Relaxed structures: NdY

Films of NdY with (11-20) faces were cut to different thicknesses. Each has the bulk's composition, and bare surfaces. Indices refer to the conventional cell of the ordered crystal (R-3m). On the cubic axes of the simpler crystal in which Y and Nd aren't told apart, (11-20) is of the type {110}. The in-plane lattice was held at the bulk's, and all atoms relaxed.

NdY (R-3m), spin-polarized, not the ground state, relaxed in PBE (VASP):
{"group": "R-3m", "cell": {"a": 3.614, "c": 17.826}, "sites": [["Nd", "3b", 0, 0, 0.5], ["Y", "3a", 0, 0, 0]]}

The (11-20) surface of NdY (R-3m), 3.6 Å film, spin-polarized, not the ground state, relaxed in PBE (VASP):
4
Lattice="6.2974 0.0001 0 -2.0739 5.9057 0 0 0 14.8069" pbc="T T F"
Nd 3.149 0 6.382
Y -1.037 2.953 6.633
Y 0 0 8.174
Nd 2.112 2.953 8.425
